Relaxed structures: FeCo4Ni4

In FeCo4Ni4, every Co atom was replaced by Mn, Cu, Pd or Ir. Each began in the structure of FeCo4Ni4, and the atoms and the lattice relaxed within its symmetry.

FeCo4Ni4 (I4/mmm), spin-polarized, relaxed in PBEsol (VASP):
{"group": "I4/mmm", "cell": {"a": 7.366, "c": 3.471}, "sites": [["Co", "8h", 0.168, 0.168, 0.5], ["Fe", "2a", 0, 0, 0], ["Ni", "8i", 0, 0.3323, 0]]}

FeIr4Ni4 (I4/mmm), held on the lattice of FeCo4Ni4, spin-polarized, relaxed in PBEsol (VASP):
{"group": "I4/mmm", "cell": {"a": 7.366, "c": 3.471}, "sites": [["Fe", "2a", 0, 0, 0], ["Ir", "8h", 0.1658, 0.1658, 0.5], ["Ni", "8i", 0, 0.3367, 0]]}
